Relaxed structures: RuCo2NiSi8

Hydrostatic pressure was applied to RuCo2NiSi8. The atoms and the lattice relaxed at each pressure.

RuCo2NiSi8 (R3m), at 2.5 GPa, relaxed in r2SCAN (VASP):
{"group": "R3m", "cell": {"a": 3.76, "c": 38.199}, "sites": [["Co", "3a", 0, 0, 0.2466], ["Co", "3a", 0, 0, 0.4995], ["Ni", "3a", 0, 0, 0.7534], ["Ru", "3a", 0, 0, 0.0009], ["Si", "3a", 0, 0, 0.065], ["Si", "3a", 0, 0, 0.187], ["Si", "3a", 0, 0, 0.3048], ["Si", "3a", 0, 0, 0.4407], ["Si", "3a", 0, 0, 0.5598], ["Si", "3a", 0, 0, 0.693], ["Si", "3a", 0, 0, 0.8148], ["Si", "3a", 0, 0, 0.9343]]}

RuCo2NiSi8 (R3m), at 2.5 GPa, relaxed in PBEsol (VASP):
{"group": "R3m", "cell": {"a": 3.762, "c": 38.109}, "sites": [["Co", "3a", 0, 0, 0.5004], ["Co", "3a", 0, 0, 0.7533], ["Ni", "3a", 0, 0, 0.2467], ["Ru", "3a", 0, 0, 0.9992], ["Si", "3a", 0, 0, 0.0657], ["Si", "3a", 0, 0, 0.1852], ["Si", "3a", 0, 0, 0.3074], ["Si", "3a", 0, 0, 0.44], ["Si", "3a", 0, 0, 0.5593], ["Si", "3a", 0, 0, 0.6947], ["Si", "3a", 0, 0, 0.813], ["Si", "3a", 0, 0, 0.9351]]}

RuCo2NiSi8 (R3m), at 5 GPa, relaxed in r2SCAN (VASP):
{"group": "R3m", "cell": {"a": 3.744, "c": 38.056}, "sites": [["Co", "3a", 0, 0, 0.2466], ["Co", "3a", 0, 0, 0.4995], ["Ni", "3a", 0, 0, 0.7534], ["Ru", "3a", 0, 0, 0.0009], ["Si", "3a", 0, 0, 0.0651], ["Si", "3a", 0, 0, 0.187], ["Si", "3a", 0, 0, 0.3048], ["Si", "3a", 0, 0, 0.4408], ["Si", "3a", 0, 0, 0.5598], ["Si", "3a", 0, 0, 0.6931], ["Si", "3a", 0, 0, 0.8148], ["Si", "3a", 0, 0, 0.9343]]}

RuCo2NiSi8 (R3m), at 5 GPa, relaxed in PBEsol (VASP):
{"group": "R3m", "cell": {"a": 3.745, "c": 37.969}, "sites": [["Co", "3a", 0, 0, 0.5004], ["Co", "3a", 0, 0, 0.7533], ["Ni", "3a", 0, 0, 0.2466], ["Ru", "3a", 0, 0, 0.9993], ["Si", "3a", 0, 0, 0.0657], ["Si", "3a", 0, 0, 0.1852], ["Si", "3a", 0, 0, 0.3073], ["Si", "3a", 0, 0, 0.44], ["Si", "3a", 0, 0, 0.5593], ["Si", "3a", 0, 0, 0.6948], ["Si", "3a", 0, 0, 0.813], ["Si", "3a", 0, 0, 0.935]]}

RuCo2NiSi8 (R3m), at 7.5 GPa, relaxed in r2SCAN (VASP):
{"group": "R3m", "cell": {"a": 3.729, "c": 37.921}, "sites": [["Co", "3a", 0, 0, 0.2466], ["Co", "3a", 0, 0, 0.4995], ["Ni", "3a", 0, 0, 0.7534], ["Ru", "3a", 0, 0, 0.0008], ["Si", "3a", 0, 0, 0.0651], ["Si", "3a", 0, 0, 0.187], ["Si", "3a", 0, 0, 0.3048], ["Si", "3a", 0, 0, 0.4408], ["Si", "3a", 0, 0, 0.5598], ["Si", "3a", 0, 0, 0.6932], ["Si", "3a", 0, 0, 0.8147], ["Si", "3a", 0, 0, 0.9343]]}

RuCo2NiSi8 (R3m), at 7.5 GPa, relaxed in PBEsol (VASP):
{"group": "R3m", "cell": {"a": 3.73, "c": 37.836}, "sites": [["Co", "3a", 0, 0, 0.5004], ["Co", "3a", 0, 0, 0.7533], ["Ni", "3a", 0, 0, 0.2466], ["Ru", "3a", 0, 0, 0.9993], ["Si", "3a", 0, 0, 0.0657], ["Si", "3a", 0, 0, 0.1852], ["Si", "3a", 0, 0, 0.3072], ["Si", "3a", 0, 0, 0.44], ["Si", "3a", 0, 0, 0.5593], ["Si", "3a", 0, 0, 0.6948], ["Si", "3a", 0, 0, 0.813], ["Si", "3a", 0, 0, 0.935]]}
